BaSrIn2 (R3m)

BaSrIn2 was modelled from BaSrZn2 (R3m) by replacing Zn by In.

The geometry is from r2SCAN (500 eV cutoff) under symmetry constraints. Values from PBEsol, the machine-learned potential MACE-MPA-0 and the hybrid HSEsol follow a separate relaxation.

Computing times, on virtual CPUs of a shared AMD EPYC server
Method | k-points | One run
r2SCAN | 9×9×9 | 69 s on 1 CPU
PBEsol | 9×9×9 | 43 s on 1 CPU
r2SCAN+SOC | 9×9×9 | 2.6 min on 1 CPU
HSEsol | 7×7×7 | 56 s on 4 CPUs
HSE06 | 7×7×7 | 40 s on 6 CPUs
MACE-MPA-0 | n/a | under 1 s on 1 CPU
One run is the wall time to compute the 4-atom cell from scratch, at fixed geometry with those k-points, plus any analysis of its bands, orbitals and charges, which differs between methods.

The cell's proportions changed by 33% as it relaxed. The Fermi velocity is from interpolated bands, which at times puts it 10 to 20% too low. HSEsol tends to make a metal's bands too wide and its moments too large, so a GGA is often nearer to measurement. HSEsol is HSE06's screened hybrid on PBEsol in place of PBE. The density of states is a broadened average over interpolated bands, and can be 20% or more from the value at the Fermi level itself.

The crystal is trigonal (R3m). Its primitive cell in extended XYZ format, in Å:
4
Lattice="-2.5699 4.4512 0 2.5699 4.4512 0 2.5699 -1.4837 -6.8707" pbc="T T T"
In 0 5.935 -1.445
In 0 2.967 -2.39
Sr 2.57 4.451 -3.752
Ba 0 2.967 -6.56

Property | Method and value
Formation energy (eV/atom) | r2SCAN gives −0.457, PBEsol gives −0.353, MACE-MPA-0 gives −0.336
Volume per atom (Å³) | r2SCAN gives 39.30, PBEsol gives 37.13, MACE-MPA-0 gives 40.63, HSEsol gives 37.69
Bulk modulus (GPa) | r2SCAN gives 19, PBEsol gives 19, MACE-MPA-0 gives 14
Density of states at E_F (states/eV per atom) | r2SCAN gives 0.32, PBEsol gives 0.41
Shear modulus (GPa) | r2SCAN gives 12, PBEsol gives 12, MACE-MPA-0 gives 9
Debye temperature from elasticity (K) | r2SCAN gives 155, PBEsol gives 155, MACE-MPA-0 gives 135
Highest phonon at Γ (cm⁻¹) | PBEsol gives 140, MACE-MPA-0 gives 130
Mean Fermi velocity (10⁵ m/s) | r2SCAN gives 2.2, PBEsol gives 2.6

It has no band gap in r2SCAN.

At 0 K, PBEsol finds no imaginary vibration at the zone centre.